Relaxed structures: Hg2OCl

In Hg2OCl, one O atom in 8 was replaced by N, F or S. All runs used one cell of 32 atoms, in which the atoms and the lattice relaxed.

Hg2OCl (P-1), relaxed in r2SCAN:
{"group": "P-1", "cell": {"a": 5.957, "b": 6.713, "c": 9.61, "alpha": 103.8, "beta": 90.0, "gamma": 116.33}, "sites": [["Cl", "2i", 0.0958, 0.6151, 0.8564], ["Cl", "2i", 0.4806, 0.3848, 0.6436], ["Hg", "1e", 0.5, 0.5, 0], ["Hg", "1g", 0, 0.5, 0.5], ["Hg", "2i", 0.1434, 0.9012, 0.1045], ["Hg", "2i", 0.2422, 0.0987, 0.3956], ["Hg", "2i", 0.4093, 0, 0.7501], ["O", "2i", 0.0978, 0.8417, 0.5615], ["O", "2i", 0.256, 0.1583, 0.9386]]}

Hg2OCl (P-1), relaxed in PBEsol:
{"group": "P-1", "cell": {"a": 5.95, "b": 6.667, "c": 9.492, "alpha": 76.32, "beta": 90.0, "gamma": 63.51}, "sites": [["Cl", "2i", 0.1027, 0.3862, 0.8563], ["Cl", "2i", 0.4888, 0.6139, 0.6436], ["Hg", "1e", 0.5, 0.5, 0], ["Hg", "1g", 0, 0.5, 0.5], ["Hg", "2i", 0.1433, 0.1042, 0.104], ["Hg", "2i", 0.2474, 0.8959, 0.396], ["Hg", "2i", 0.4074, 0, 0.75], ["O", "2i", 0.0954, 0.1575, 0.5609], ["O", "2i", 0.2529, 0.8424, 0.9392]]}

Hg2OCl (P-1), relaxed in HSE06:
{"group": "P-1", "cell": {"a": 5.987, "b": 6.771, "c": 9.633, "alpha": 75.83, "beta": 90.0, "gamma": 63.77}, "sites": [["Cl", "2i", 0.1063, 0.3774, 0.8602], ["Cl", "2i", 0.4836, 0.6228, 0.6397], ["Hg", "1e", 0.5, 0.5, 0], ["Hg", "1g", 0, 0.5, 0.5], ["Hg", "2i", 0.1418, 0.0984, 0.104], ["Hg", "2i", 0.24, 0.9017, 0.3958], ["Hg", "2i", 0.4074, 0, 0.75], ["O", "2i", 0.0948, 0.1623, 0.5628], ["O", "2i", 0.257, 0.8377, 0.9372]]}

Hg2OCl (P-1), relaxed in HISS:
{"group": "P-1", "cell": {"a": 5.947, "b": 6.711, "c": 9.541, "alpha": 75.92, "beta": 90.0, "gamma": 63.71}, "sites": [["Cl", "2i", 0.1048, 0.3818, 0.8587], ["Cl", "2i", 0.4864, 0.6186, 0.641], ["Hg", "1e", 0.5, 0.5, 0], ["Hg", "1g", 0, 0.5, 0.5], ["Hg", "2i", 0.143, 0.0977, 0.1032], ["Hg", "2i", 0.2403, 0.9026, 0.3965], ["Hg", "2i", 0.4074, 0.9999, 0.75], ["O", "2i", 0.0939, 0.1618, 0.5633], ["O", "2i", 0.2556, 0.8381, 0.9367]]}

N substituting for O in Hg2OCl (P-1), 1 in 8, spin-polarized, relaxed in r2SCAN (doubtful: the result may have an error that comes from the set-up or the analysis):
32
Lattice="6.0429 -2.9446 0.0124 3.5015 2.969 9.2635 -6.12 -8.9875 0.0352" pbc="T T T"
Hg 2.989 -7.43 0.039
O -1.174 -10.879 0.594
O -1.156 -4.906 0.609
Hg -0.935 -7.104 1.007
Hg 5.177 -4.104 0.966
Cl -4.107 -7.283 1.318
Cl 1.924 -4.223 1.339
Hg -0.675 -9.462 2.344
Hg -0.706 -3.493 2.363
Cl 2.826 -1.345 3.338
Cl 2.752 -7.237 3.355
Hg -0.475 -7.106 3.708
Hg 5.534 -4.037 3.706
N 6.086 -1.92 3.836
O -0.22 -4.907 4.085
Hg -4.259 -7.496 4.606
Hg 1.682 -4.508 4.66
O -2.393 -7.041 5.262
O 3.573 -4.051 5.256
Hg -2.187 -4.832 5.636
Hg 3.582 -1.854 5.728
Cl 0.621 -7.734 6.006
Cl 0.637 -1.785 6.003
Hg 4.076 -5.427 7.018
Hg 4.164 0.533 6.952
Cl 1.504 -4.719 7.948
Cl 7.579 -1.715 7.936
Hg -1.749 -4.877 8.325
Hg 4.356 -1.834 8.347
O 4.587 -4.041 8.732
O 4.634 1.906 8.698
Hg 0.426 -7.488 9.291

N substituting for O in Hg2OCl (P-1), 1 in 8, spin-polarized, relaxed in PBEsol (doubtful: this method may have relaxed the cell to another structure than the given one):
32
Lattice="5.9503 -2.9672 0.0342 3.4717 2.9715 9.1488 -5.9745 -8.9508 -0.0148" pbc="T T T"
Hg 2.974 -1.485 0.026
O -1.075 -4.927 0.549
O -1.112 -10.877 0.581
Hg -0.888 -7.148 0.962
Hg 5.064 -4.129 0.981
Cl -4.035 -7.174 1.296
Cl 1.943 -4.193 1.303
Hg -0.616 -3.511 2.293
Hg -0.65 -9.497 2.357
Cl 2.68 -1.243 3.219
Cl 2.758 -7.173 3.276
Hg -0.394 -7.094 3.627
Hg 5.595 -4.088 3.671
O -0.169 -4.903 4.018
N 5.778 -1.928 4.037
Hg 1.722 -4.487 4.599
Hg 7.65 -1.471 4.647
O -2.367 -7.003 5.133
O 3.608 -4.046 5.175
Hg -2.146 -4.806 5.519
Hg 3.831 -1.817 5.467
Cl 0.676 -7.671 5.912
Cl 0.774 -1.847 5.927
Hg 4.108 0.551 6.847
Hg 4.091 -5.419 6.892
Cl 7.484 -1.782 7.845
Cl 1.518 -4.782 7.857
Hg -1.628 -4.82 8.193
Hg 4.33 -1.831 8.181
O 4.568 -4.016 8.595
O 4.554 1.922 8.598
Hg 0.511 -1.5 9.123

N substituting for O in Hg2OCl (P-1), 1 in 8, spin-polarized, relaxed in HSE06 (doubtful: the result may have an error that comes from the set-up or the analysis):
32
Lattice="6.1185 -2.9637 -0.0194 3.4948 2.9845 9.2823 -6.1823 -9.0161 0.0574" pbc="T T T"
Hg 3.023 -7.457 0.024
O -1.202 -10.93 0.587
O -1.213 -4.927 0.643
Hg 5.216 -4.113 0.949
Hg -0.972 -7.114 1.023
Cl -4.169 -7.252 1.28
Cl 1.907 -4.192 1.301
Hg -0.662 -9.509 2.325
Hg -0.729 -3.513 2.38
Cl 2.811 -7.226 3.394
Cl 2.912 -1.317 3.391
Hg -0.504 -7.133 3.731
Hg 5.59 -4.043 3.7
N 6.215 -1.945 3.752
O -0.207 -4.934 4.081
Hg -4.284 -7.516 4.598
Hg 1.684 -4.528 4.662
O -2.444 -7.054 5.294
O 3.56 -4.057 5.273
Hg -2.214 -4.846 5.659
Hg 3.548 -1.875 5.775
Cl 0.562 -7.846 5.968
Cl 0.582 -1.825 5.976
Hg 4.088 -5.433 7.027
Hg 4.162 0.553 6.972
Cl 1.534 -4.77 8.001
Cl 7.664 -1.753 7.967
Hg -1.809 -4.904 8.357
Hg 4.343 -1.847 8.381
O 4.632 -4.047 8.721
O 4.683 1.924 8.691
Hg 0.403 -7.51 9.3

N substituting for O in Hg2OCl (P-1), 1 in 8, spin-polarized, relaxed in HISS (doubtful: the result may have an error that comes from the set-up or the analysis):
32
Lattice="6.0611 -2.9422 -0.0088 3.4792 2.9655 9.1944 -6.1293 -8.9614 0.0482" pbc="T T T"
Hg 2.995 -7.409 0.029
O -1.194 -10.869 0.585
O -1.198 -4.904 0.635
Hg 5.185 -4.09 0.939
Hg -0.95 -7.074 0.999
Cl -4.116 -7.2 1.276
Cl 1.909 -4.162 1.303
Hg -0.664 -9.451 2.306
Hg -0.716 -3.492 2.354
Cl 2.869 -1.302 3.345
Cl 2.77 -7.177 3.354
Hg -0.498 -7.091 3.696
Hg 5.521 -4.017 3.681
N 6.153 -1.936 3.737
O -0.199 -4.911 4.035
Hg -4.247 -7.468 4.558
Hg 1.677 -4.503 4.615
O -2.418 -7.005 5.242
O 3.537 -4.022 5.227
Hg -2.177 -4.817 5.594
Hg 3.522 -1.857 5.714
Cl 0.584 -7.791 5.927
Cl 0.61 -1.821 5.929
Hg 4.138 0.55 6.906
Hg 4.066 -5.398 6.962
Cl 1.511 -4.748 7.909
Cl 7.584 -1.745 7.887
Hg -1.788 -4.869 8.282
Hg 4.315 -1.831 8.307
O 4.604 -4.015 8.636
O 4.652 1.917 8.609
Hg 0.41 -7.466 9.211

F substituting for O in Hg2OCl (P-1), 1 in 8, relaxed in r2SCAN:
32
Lattice="6.0759 -3.0045 -0.0225 3.4707 3.0338 9.1455 -6.1635 -9.1908 0.0745" pbc="T T T"
O -1.173 -4.995 0.508
O -1.172 -11.173 0.61
Hg -0.889 -7.154 0.946
Hg 5.348 -4.199 0.983
Cl 1.945 -4.289 1.318
Cl -4.181 -7.405 1.462
Hg -0.765 -9.624 2.152
Hg -0.663 -3.685 2.279
Cl 2.767 -7.302 3.305
Cl 2.899 -1.247 3.272
Hg -0.492 -7.336 3.643
Hg 5.201 -4.332 3.691
O -0.248 -5.108 4.045
F 6.013 -1.936 3.99
Hg -4.278 -7.619 4.583
Hg 1.63 -4.622 4.638
O -2.403 -7.164 5.187
O 3.515 -4.082 5.219
Hg -2.143 -4.924 5.575
Hg 3.564 -1.834 5.639
Cl 0.615 -8.078 5.872
Cl 0.599 -1.739 5.864
Hg 4.133 0.581 6.865
Hg 4.043 -5.56 6.957
Cl 1.39 -4.9 7.884
Cl 7.594 -1.765 7.858
Hg 4.381 -1.851 8.2
Hg -1.793 -5.012 8.279
O 4.54 -4.091 8.608
O 4.628 1.955 8.615
Hg 6.455 -4.534 9.128
Hg 6.544 1.476 9.126

F substituting for O in Hg2OCl (P-1), 1 in 8, relaxed in PBEsol:
32
Lattice="6.0248 -3.0055 -0.0133 3.4541 3.0327 9.0366 -6.1034 -9.1771 0.0586" pbc="T T T"
O -1.164 -5.003 0.493
O -1.155 -11.179 0.599
Hg -0.924 -7.164 0.927
Hg 5.24 -4.217 0.971
Cl 1.935 -4.243 1.304
Cl -4.131 -7.34 1.442
Hg -0.75 -9.62 2.126
Hg -0.652 -3.692 2.244
Cl 2.859 -1.177 3.229
Cl 2.748 -7.25 3.264
Hg -0.434 -7.334 3.598
Hg 5.254 -4.364 3.674
F 5.966 -1.972 3.943
O -0.229 -5.111 3.994
Hg -4.211 -7.605 4.48
Hg 1.645 -4.612 4.572
O -2.347 -7.13 5.106
O 3.516 -4.055 5.153
Hg -2.141 -4.901 5.495
Hg 3.525 -1.815 5.561
Cl 0.64 -8.135 5.785
Cl 0.624 -1.791 5.816
Hg 4.106 0.592 6.779
Hg 4.008 -5.546 6.876
Cl 1.376 -4.939 7.789
Cl 7.525 -1.802 7.771
Hg 4.374 -1.832 8.103
Hg -1.729 -4.985 8.181
O 4.5 -4.066 8.507
O 4.59 1.97 8.516
Hg 6.405 -4.522 9.024
Hg 6.494 1.473 9.026

F substituting for O in Hg2OCl (P-1), 1 in 8, relaxed in HSE06:
32
Lattice="6.1332 -3.0018 -0.0227 3.5123 3.0493 9.1748 -6.2694 -9.2793 0.1007" pbc="T T T"
Hg 3.098 -1.557 -0.004
O -1.257 -5.046 0.554
O -1.26 -11.247 0.654
Hg -0.904 -7.202 0.947
Hg 5.414 -4.198 0.991
Cl 1.871 -4.297 1.304
Cl -4.302 -7.416 1.43
Hg -0.825 -9.687 2.158
Hg -0.722 -3.744 2.305
Cl 3.012 -1.21 3.335
Cl 2.815 -7.326 3.398
Hg -0.541 -7.381 3.669
Hg 5.178 -4.364 3.708
F 6.186 -1.93 3.929
O -0.25 -5.16 4.076
Hg -4.314 -7.684 4.602
Hg 1.624 -4.673 4.659
O -2.464 -7.228 5.236
O 3.504 -4.116 5.225
Hg -2.158 -4.991 5.63
Hg 3.531 -1.86 5.7
Cl 0.537 -8.215 5.846
Cl 0.575 -1.796 5.828
Hg 4.182 0.613 6.896
Hg 4.077 -5.577 6.994
Cl 7.701 -1.783 7.947
Cl 1.432 -4.979 7.96
Hg 4.366 -1.863 8.25
Hg -1.866 -5.087 8.341
O 4.589 -4.113 8.638
O 4.703 1.965 8.659
Hg 6.488 -4.558 9.177

S substituting for O in Hg2OCl (P-1), 1 in 8, relaxed in r2SCAN:
32
Lattice="6.1154 -2.9627 -0.0107 3.5222 3.0162 9.2609 -6.2054 -9.0705 0.0344" pbc="T T T"
O -1.225 -10.998 0.561
O -1.229 -4.933 0.556
Hg 5.238 -4.15 0.928
Hg -0.966 -7.1 0.967
Cl -4.206 -7.249 1.288
Cl 1.94 -4.277 1.321
Hg -0.718 -9.508 2.177
Hg -0.722 -3.578 2.292
Cl 2.822 -7.316 3.336
Cl 2.7 -1.237 3.332
Hg -0.444 -7.206 3.664
Hg 5.673 -4.222 3.666
O -0.206 -4.982 4.035
S 5.899 -1.803 4.206
Hg 1.69 -4.569 4.63
Hg -4.197 -7.48 4.706
O 3.561 -4.078 5.243
O -2.285 -7.083 5.257
Hg -2.077 -4.843 5.602
Hg 3.543 -1.862 5.723
Cl 0.656 -7.753 5.982
Cl 0.593 -1.927 6.011
Hg 4.048 -5.451 6.997
Hg 4.241 0.549 6.953
Cl 7.667 -1.702 7.909
Cl 1.488 -4.802 7.958
Hg -1.78 -4.909 8.303
Hg 4.372 -1.81 8.321
O 4.593 -4.021 8.687
O 4.681 1.965 8.704
Hg 0.385 -7.543 9.282
Hg 6.497 -4.449 9.252

S substituting for O in Hg2OCl (P-1), 1 in 8, relaxed in PBEsol:
32
Lattice="6.0588 -2.9649 -0.002 3.4993 3.0118 9.167 -6.1323 -9.0452 0.0178" pbc="T T T"
O -1.191 -10.991 0.543
O -1.205 -4.941 0.54
Hg -0.979 -7.109 0.943
Hg 5.163 -4.164 0.921
Cl -4.143 -7.179 1.266
Cl 1.941 -4.231 1.308
Hg -0.697 -9.503 2.156
Hg -0.699 -3.584 2.263
Cl 2.8 -7.261 3.302
Cl 2.677 -1.184 3.296
Hg -0.403 -7.202 3.619
Hg 5.679 -4.24 3.632
O -0.193 -4.987 3.99
S 5.831 -1.835 4.17
Hg 1.695 -4.559 4.577
Hg -4.152 -7.46 4.653
O -2.246 -7.043 5.191
O 3.556 -4.053 5.18
Hg -2.078 -4.814 5.531
Hg 3.522 -1.837 5.654
Cl 0.662 -7.791 5.904
Cl 0.623 -1.957 5.944
Hg 4.029 -5.429 6.918
Hg 4.203 0.561 6.89
Cl 7.596 -1.736 7.834
Cl 1.479 -4.835 7.867
Hg -1.709 -4.869 8.214
Hg 4.362 -1.792 8.242
O 4.557 -3.997 8.6
O 4.64 1.982 8.626
Hg 0.407 -7.523 9.177
Hg 6.452 -4.442 9.158

S substituting for O in Hg2OCl (P-1), 1 in 8, relaxed in HSE06:
32
Lattice="6.2189 -2.9885 -0.0503 3.516 3.0303 9.2998 -6.2767 -9.0798 0.0551" pbc="T T T"
O -1.26 -11.028 0.575
O -1.294 -4.951 0.588
Hg 5.314 -4.155 0.882
Hg -0.999 -7.103 0.982
Cl -4.32 -7.241 1.275
Cl 1.942 -4.269 1.274
Hg -0.695 -9.546 2.159
Hg -0.726 -3.601 2.289
Cl 2.916 -7.259 3.36
Cl 2.751 -1.211 3.403
Hg -0.207 -1.26 3.606
Hg -0.51 -7.219 3.688
O -0.23 -4.997 4.045
S 6.001 -1.84 4.162
Hg 1.634 -4.574 4.706
Hg -4.286 -7.452 4.769
O -2.373 -7.078 5.301
O 3.47 -4.079 5.36
Hg -2.118 -4.827 5.609
Hg 3.638 -1.907 5.736
Cl 0.61 -7.799 5.934
Cl 0.51 -1.94 5.982
Hg 4.071 -5.455 7.018
Hg 4.269 0.552 6.958
Cl 7.793 -1.743 7.946
Cl 1.49 -4.846 8.056
Hg -1.776 -4.925 8.314
Hg 4.412 -1.831 8.351
O 4.653 -4.032 8.699
O 4.757 1.975 8.675
Hg 0.368 -7.556 9.303
Hg 6.542 -4.47 9.274

S substituting for O in Hg2OCl (P-1), 1 in 8, relaxed in HISS:
32
Lattice="6.1521 -2.9685 -0.0304 3.5073 3.0097 9.2133 -6.213 -9.0271 0.0394" pbc="T T T"
O -1.249 -10.967 0.57
O -1.275 -4.928 0.58
Hg 5.268 -4.131 0.883
Hg -0.976 -7.065 0.955
Cl -4.251 -7.183 1.262
Cl 1.948 -4.237 1.284
Hg -0.697 -9.487 2.14
Hg -0.715 -3.583 2.264
Cl 2.87 -7.225 3.331
Cl 2.731 -1.193 3.353
Hg -0.238 -1.261 3.589
Hg -0.492 -7.178 3.653
O -0.209 -4.976 3.999
S 5.951 -1.835 4.132
Hg 1.645 -4.552 4.648
Hg -4.226 -7.411 4.712
O -2.33 -7.034 5.25
O 3.462 -4.051 5.308
Hg -2.072 -4.805 5.55
Hg 3.628 -1.894 5.681
Cl 0.636 -7.762 5.893
Cl 0.55 -1.936 5.934
Hg 4.242 0.548 6.904
Hg 4.052 -5.422 6.955
Cl 7.707 -1.739 7.877
Cl 1.476 -4.824 7.96
Hg -1.764 -4.892 8.246
Hg 4.382 -1.816 8.29
O 4.629 -4.001 8.618
O 4.72 1.969 8.607
Hg 0.382 -7.512 9.215
Hg 6.502 -4.443 9.195
